Crystal record: Sr2NdIn (Fm-3m)

Sr2NdIn was derived from Sr2LaIn (Fm-3m; itself made from LiCa2In by substitution) by replacing La by Nd.

PBE: plane-wave DFT (VASP), gave the structure
PET-OMat-S: machine-learned potential, relaxed for itself
WC: all-electron DFT with the Wu-Cohen GGA (FLEUR), at the PBE geometry

Computing times, on virtual CPUs of a shared server
Method | k-points | One run
PBE (VASP) | 7×7×7 | not given
WC (FLEUR) | 7×7×7 | 7.5 min on 2 CPUs
PET-OMat-S | n/a | under 1 s on 1 CPU
One run is the wall time to compute the 4-atom cell from scratch, at fixed geometry with those k-points, plus any analysis of its bands, orbitals and charges, which differs between methods.

A machine-learned potential finds that this structure, once disturbed, distorts and gains at least 125 meV per atom. The density of states is a broadened average over interpolated bands, and can be 20% or more from the value at the Fermi level itself. PBE: The 4f electrons are frozen in the core as in Lu3+, so there are no 4f levels or moments; without U the 4f levels lie too near the Fermi level. WC: The open 4f shell is treated as ordinary bands, which puts it at or too near the Fermi level, so gaps aren't realistic. The Fermi velocity is from interpolated bands, which at times puts it 10 to 20% too low. The spins were started parallel, and another order may lie lower.

The crystal is cubic (Fm-3m). Its primitive cell in JSON:
{"lattice_angstrom": [[0.0, 4.2327, 4.2327], [4.2327, 0.0, 4.2327], [4.2327, 4.2327, 0.0]], "species": ["Sr", "Sr", "In", "Nd"], "fractional": [[0.75, 0.75, 0.75], [0.25, 0.25, 0.25], [0.5, 0.5, 0.5], [0.0, 0.0, 0.0]]}

Property | Method and value
Formation energy (eV/atom) | PBE gives −0.036, PET-OMat-S gives 0.019
Spin moment per atom (μB) | PBE gives 1.10, WC gives 1.15
Volume per atom (Å³) | PBE gives 37.92, PET-OMat-S gives 37.72
Density of states at E_F (states/eV per atom) | PBE gives 2.35, WC gives 5.04
Mean Fermi velocity (10⁵ m/s) | PBE gives 1.1, WC gives 0.5

It has no band gap in PBE, and the states at the Fermi level are mainly Nd f.

At 0 K, PET-OMat-S finds almost no stiffness against one strain.